Computed properties of CdHgZn2S4 (Aem2)

CdHgZn2S4 was derived from HgZnS2 (I-42d) by replacing 50% of the Hg by Cd in an ordered pattern, then rearranging the Zn and Cd atoms into a pattern of space group Aem2.

How was it computed?
VASP relaxed the cell in HSE06, with PBE PAW potentials (S, Zn, Cd, Hg), a 450 eV cutoff, Gaussian smearing of 0.02 eV, 25% exact exchange screened at 0.2 1/Å, and energies, forces and stresses corrected to twice the k-points along each axis by r2SCAN's change. A copy was also relaxed with r2SCAN (VASP).

Computing times, on virtual CPUs of a shared AMD EPYC server
Method | k-points | One run
HSE06 (VASP) | 2×2×2 | 7.2 min on 8 CPUs
r2SCAN (VASP) | 4×4×3 | 3.8 min on 6 CPUs
PBE0-1/3 (VASP) | 2×2×2 | 3 min on 16 CPUs
One run is the wall time to compute the 16-atom cell from scratch, at fixed geometry with those k-points, plus any analysis of its bands, orbitals and charges, which differs between methods. Semilocal runs correct the energies, forces and stresses of HSE06 (VASP) for a coarse k-mesh, and a single run's time leaves them out.

Spin-orbit coupling is left out of the properties listed below, though the crystal holds Hg. The formation energy's elemental references include the S8 molecule. The HSE06 k-mesh is coarse, which can put its gap about 0.1 eV off.

Where are the atoms?
The crystal is orthorhombic (Aem2). Its primitive cell in extended XYZ format, in Å:
16
Lattice="-2.8302 2.8302 5.6292 2.8302 -2.8302 5.6292 5.6884 5.6884 0" pbc="T T T"
S 1.417 1.248 4.101
S 4.261 4.092 9.976
S 1.344 4.179 7.047
S 1.495 -1.33 7.047
S 1.596 1.427 9.73
S 4.441 4.271 4.347
S -1.161 1.326 7.047
S 4.349 1.175 7.047
Zn 0.092 2.752 8.436
Zn 0.143 -0.027 5.63
Zn 0.041 5.532 5.63
Zn 0.092 2.752 2.806
Cd 2.936 5.597 2.806
Cd 2.936 5.597 8.435
Hg -2.688 2.803 5.62
Hg 2.872 2.702 5.62

What does the calculation predict?
Property | HSE06 | r2SCAN
Band gap (eV) | 2.09 | 1.43
Formation energy (eV/atom) | −0.702 | −0.728
Volume per atom (Å³) | 22.66 | 22.42

In HSE06 the gap is direct in this ordered cell; the valence edge is mainly S p; the conduction edge is mainly S s, Hg s and Zn s. PBE0-1/3 typically makes a semiconductor's gap 1.1 eV too wide. The hybrid PBE0-1/3 in the program VASP disagrees on the band gap, giving 3.38 eV. Local-orbital PBEsol+D3(BJ) in the program GPAW disagrees on the band gap, giving 0.90 eV.

What is known of its stability?
At 0 K, the machine-learned potential PET-OMAD-S finds no imaginary vibration in a supercell of 64 atoms. In HSE06 another ordering, of space group C2, lies 4 meV/atom lower.